Relaxed structures: WMoGeSi3

The amount of Ga in WMoGeSi3 was varied, by putting it in place of one Ge atom in cells of 36 and 24 atoms. In each cell the atoms and the lattice relaxed.

WMoGeSi3 (Cm), relaxed in r2SCAN (VASP):
{"group": "Cm", "cell": {"a": 8.534, "b": 3.239, "c": 6.48, "beta": 112.23}, "sites": [["Ge", "2a", 0.3338, 0, 0.665], ["Mo", "2a", 0.0004, 0, 0.4969], ["Si", "2a", 0.1627, 0.5, 0.3263], ["Si", "2a", 0.1646, 0.5, 0.8379], ["Si", "2a", 0.3364, 0, 0.1699], ["W", "2a", 0.0022, 0, 0.0041]]}

Ga substituting for Ge in WMoGeSi3 (Cm), 16.7% Ga, relaxed in r2SCAN (VASP):
36
Lattice="1.8153 4.8516 5.9987 1.8153 -4.8516 5.9987 8.5513 0 0.031" pbc="T T T"
Si 2.506 0 0.997
Ge 9.154 -1.617 2.039
Ga 4.888 0 2.029
Ge 9.154 1.617 2.039
Mo 3.017 -1.633 3.033
Mo 7.326 0 3.048
Mo 3.017 1.633 3.033
Si 1.226 -3.233 4.039
Si 5.499 -1.601 4.041
Si 1.224 0 4.041
Si 5.499 1.601 4.041
Si 1.226 3.233 4.039
Si 3.637 -3.237 4.99
Si 7.91 -1.619 5.007
Si 3.635 0 4.973
Si 7.91 1.619 5.007
Si 3.637 3.237 4.99
W 6.076 -3.219 5.969
W 10.354 -1.617 6.009
W 6.081 0 5.997
W 10.354 1.617 6.009
W 6.076 3.219 5.969
Si 8.548 -3.251 7.007
Si 4.281 -1.616 6.976
Si 8.556 0 6.996
Si 4.281 1.616 6.976
Si 8.548 3.251 7.007
Ge 6.689 -1.632 8.026
Ge 10.966 0 8.042
Ge 6.689 1.632 8.026
Mo 9.128 -1.612 9.039
Mo 4.851 0 9.021
Mo 9.128 1.612 9.039
Si 7.314 0 10.049
Si 9.719 0 11.014
W 3.629 0 11.973

Ga substituting for Ge in WMoGeSi3 (Cm), 16.7% Ga, relaxed in PBEsol (Quantum ESPRESSO):
36
Lattice="1.8225 4.829 5.9767 1.8225 -4.829 5.9767 8.5433 0 0.0436" pbc="T T T"
Si 2.502 0 1.001
Ge 9.149 -1.609 2.045
Ga 4.885 0 2.028
Ge 9.149 1.609 2.045
Mo 3.019 -1.625 3.025
Mo 7.324 0 3.046
Mo 3.019 1.625 3.025
Si 1.229 -3.218 4.019
Si 5.498 -1.594 4.028
Si 1.228 0 4.021
Si 5.498 1.594 4.028
Si 1.229 3.218 4.019
Si 3.644 -3.222 4.975
Si 7.913 -1.611 4.997
Si 3.641 0 4.96
Si 7.913 1.611 4.997
Si 3.644 3.222 4.975
W 6.08 -3.204 5.954
W 10.354 -1.609 6
W 6.085 0 5.981
W 10.354 1.609 6
W 6.08 3.204 5.954
Si 8.548 -3.235 6.994
Si 4.285 -1.609 6.957
Si 8.556 0 6.984
Si 4.285 1.609 6.957
Si 8.548 3.235 6.994
Ge 6.696 -1.622 8.004
Ge 10.968 0 8.026
Ge 6.696 1.622 8.004
Mo 9.133 -1.605 9.015
Mo 4.86 0 8.99
Mo 9.133 1.605 9.015
Si 7.32 0 10.014
Si 9.729 0 10.983
W 3.644 0 11.93

Ga substituting for Ge in WMoGeSi3 (Cm), 25% Ga, relaxed in r2SCAN (VASP):
24
Lattice="0 6.4654 0 2.4593 -3.2327 -5.9813 -8.559 0 -0.0357" pbc="T T T"
Si 0.637 -1.63 -5.006
Si -3.631 0 -5.036
Si 0.637 1.63 -5.006
Si -3.589 3.233 -5.017
Ge -5.497 -1.618 -4.01
Ge -1.221 0 -3.99
Ge -5.497 1.618 -4.01
Ga -1.206 3.233 -3.98
Mo -3.076 -1.6 -2.984
Mo 1.218 0 -2.971
Mo -3.076 1.6 -2.984
Mo -7.325 3.233 -3.003
Si -4.87 0 -1.982
Si -0.593 1.63 -1.976
Si -4.874 3.233 -1.975
Si -0.593 4.836 -1.976
Si -2.463 0 -1.014
Si -6.739 1.613 -1.041
Si -2.453 3.233 -1.042
Si -6.739 4.852 -1.041
W -4.294 1.63 -0.056
W -4.294 4.836 -0.056
W -0.004 0 -0.028
W -0.015 3.233 -0.021

Ga substituting for Ge in WMoGeSi3 (Cm), 25% Ga, relaxed in PBEsol (Quantum ESPRESSO):
24
Lattice="0 6.4355 0 2.4482 -3.2178 -5.9533 -8.5507 0 -0.0479" pbc="T T T"
Si 0.628 -1.622 -4.981
Si -3.637 0 -5.016
Si 0.628 1.622 -4.981
Si -3.596 3.218 -4.998
Ge -5.497 -1.611 -4
Ge -1.226 0 -3.973
Ge -5.497 1.611 -4
Ga -1.211 3.218 -3.967
Mo -3.077 -1.593 -2.977
Mo 1.213 0 -2.958
Mo -3.077 1.593 -2.977
Mo -7.322 3.218 -3.002
Si -4.87 0 -1.985
Si -0.597 1.622 -1.973
Si -4.873 3.218 -1.979
Si -0.597 4.814 -1.973
Si -2.459 0 -1.015
Si -6.731 1.606 -1.047
Si -2.451 3.218 -1.041
Si -6.731 4.829 -1.047
W -4.289 1.622 -0.062
W -4.289 4.814 -0.062
W -0.003 0 -0.027
W -0.014 3.218 -0.02
